Relaxed structures: BaFe2As2

Films of BaFe2As2 with (101) faces were cut to different thicknesses. Each has the bulk's composition, and bare surfaces. The in-plane lattice was held at the bulk's, and all atoms relaxed.

BaFe2As2 (I4/mmm), relaxed in PBEsol (Quantum ESPRESSO):
{"group": "I4/mmm", "cell": {"a": 3.913, "c": 12.39}, "sites": [["As", "4e", 0, 0, 0.3468], ["Ba", "2a", 0, 0, 0], ["Fe", "4d", 0, 0.5, 0.25]]}

The (101) surface of BaFe2As2 (I4/mmm), 3.7 Å film, relaxed in PBEsol (Quantum ESPRESSO) (doubtful):
5
Lattice="3.9124 0 0 -1.9562 6.496 0 0 0 15.5843" pbc="T T F"
As 1.956 1.279 6.239
Fe 0 1.937 7.268
Ba 1.956 5.315 7.792
Fe 1.956 2.198 8.316
As 0 2.856 9.345

The (101) surface of BaFe2As2 (I4/mmm), 7.5 Å film, relaxed in PBEsol (Quantum ESPRESSO) (doubtful):
10
Lattice="3.9124 0 0 -1.9562 6.496 0 0 0 19.3182" pbc="T T F"
As 1.956 1.491 6.877
Ba 1.956 4.909 7.358
Fe 0 2.046 7.784
Fe 1.956 2.072 9.247
As 0 6.227 9.573
As 0 3.223 9.745
Fe 0 0.882 10.071
Fe 1.956 0.908 11.534
Ba 1.956 4.541 11.96
As 0 1.463 12.441

The (101) surface of BaFe2As2 (I4/mmm), 11.2 Å film, relaxed in PBEsol (Quantum ESPRESSO) (doubtful):
15
Lattice="3.9124 0 0 -1.9562 6.496 0 0 0 23.0521" pbc="T T F"
As 1.956 1.301 6.47
Fe 0 2.247 7.06
Ba 1.956 5.375 7.634
Fe 1.956 1.789 8.732
As 0 2.97 9.174
As 1.956 0.039 10.21
Fe 0 1.18 10.606
Ba 1.956 4.135 11.526
Fe 1.956 0.594 12.446
As 0 1.734 12.842
As 0 5.299 13.878
Fe 1.956 6.48 14.32
Ba 1.956 2.895 15.418
Fe 0 6.023 15.992
As 0 0.472 16.582
